Relaxed structures: AgCuIn2Sn2S8

One point defect at a time was put into AgCuIn2Sn2S8: S vacancy (next to 1 Cu, 2 In and 1 Sn); Sn-on-S antisite (next to 1 Cu, 1 In and 2 Sn); Sn interstitial. The perfect cell has 28 atoms. Its lattice was held, and the atoms relaxed.

AgCuIn2Sn2S8 (Imm2), relaxed in PBEsol (VASP):
{"group": "Imm2", "cell": {"a": 7.485, "b": 7.513, "c": 10.592}, "sites": [["Ag", "2a", 0, 0, 0.9942], ["Cu", "2b", 0, 0.5, 0.2603], ["In", "4c", 0.2484, 0, 0.3776], ["S", "4c", 0.2353, 0.5, 0.6305], ["S", "4c", 0.2453, 0, 0.6284], ["S", "4d", 0, 0.2451, 0.3832], ["S", "4d", 0, 0.2658, 0.8654], ["Sn", "4d", 0, 0.2499, 0.6266]]}

A neutral S vacancy (next to 1 Cu, 2 In and 1 Sn) in AgCuIn2Sn2S8 (Imm2), 28-atom cell, relaxed in PBEsol (VASP):
27
Lattice="0 7.4849 0 7.5134 0 0 0 0 -10.5922" pbc="T T T"
Ag 0.11 0 -10.548
S 1.842 3.742 -9.382
S 5.541 3.742 -9.361
S 5.502 0 -9.322
In 3.667 1.854 -9.273
In 3.667 5.631 -9.273
S 1.933 0 -8.946
Cu 7.409 3.742 -8.073
Sn 5.762 0 -6.837
S 3.923 1.773 -6.724
S 7.488 1.918 -6.69
S 7.488 5.567 -6.69
S 3.923 5.712 -6.724
Sn 2.003 0 -6.28
Ag 3.622 3.742 -5.376
S 5.778 0 -4.059
In 7.295 2.02 -4.141
In 7.295 5.465 -4.141
S 1.69 3.742 -3.939
S 5.508 3.742 -3.799
Cu 4.405 0 -2.292
S 0.014 1.944 -1.488
S 0.014 5.541 -1.488
Sn 1.817 3.742 -1.362
S 3.763 1.917 -1.324
Sn 5.639 3.742 -1.265
S 3.763 5.568 -1.324

A neutral Sn-on-S antisite (next to 1 Cu, 1 In and 2 Sn) in AgCuIn2Sn2S8 (Imm2), 28-atom cell, relaxed in PBEsol (VASP):
28
Lattice="0 7.4849 0 7.5134 0 0 0 0 -10.5922" pbc="T T T"
Ag 0 7.165 -10.522
S 1.954 3.801 -9.418
S 5.56 3.801 -9.418
In 3.757 1.858 -9.324
In 3.757 5.669 -9.276
S 1.993 0.02 -9.209
S 5.521 0.02 -9.209
Cu 0 4.28 -8.462
S 3.757 1.97 -6.756
S 0 5.712 -6.735
Sn 1.86 0.184 -6.599
Sn 5.653 0.184 -6.599
S 3.757 5.915 -6.636
Sn 0 2.573 -6.444
Ag 3.757 3.958 -5.211
In 0 5.394 -4.145
S 1.669 3.406 -4.043
S 5.844 3.406 -4.043
S 1.868 7.256 -3.944
S 5.646 7.256 -3.944
In 0 1.375 -3.431
Cu 3.757 7.436 -2.634
S 0 5.414 -1.534
S 3.757 1.843 -1.374
Sn 1.907 3.705 -1.407
Sn 5.606 3.705 -1.407
S 3.757 5.529 -1.404
S 0 1.953 -1.053

A neutral Sn interstitial in AgCuIn2Sn2S8 (Imm2), 28-atom cell, relaxed in PBEsol (VASP):
29
Lattice="0 7.4849 0 7.5134 0 0 0 0 -10.5922" pbc="T T T"
S 1.919 0.001 -9.172
S 1.864 3.764 -9.154
S 5.563 0.013 -9.106
In 3.698 1.901 -9.09
S 5.52 3.767 -9.104
In 3.704 5.614 -9.03
Cu 7.469 3.764 -7.889
Sn 1.749 0.013 -6.641
S 7.481 1.896 -6.559
S 7.474 5.625 -6.573
Sn 5.583 0.023 -6.516
S 3.644 1.755 -6.54
S 3.647 5.764 -6.503
Ag 3.714 3.746 -5.178
In 7.498 1.978 -3.965
In 7.466 5.555 -3.977
S 1.685 7.473 -4.044
S 5.64 7.473 -3.918
S 5.704 3.743 -3.809
S 1.768 3.767 -3.745
Cu 3.617 6.896 -3.172
S 0.044 1.884 -1.252
S 0.039 5.639 -1.256
S 3.71 5.631 -1.264
Ag 1.829 0.038 -1.187
S 3.702 1.885 -1.187
Sn 1.864 3.762 -1.155
Sn 5.64 3.755 -1.162
Sn 5.712 0.035 -1.088
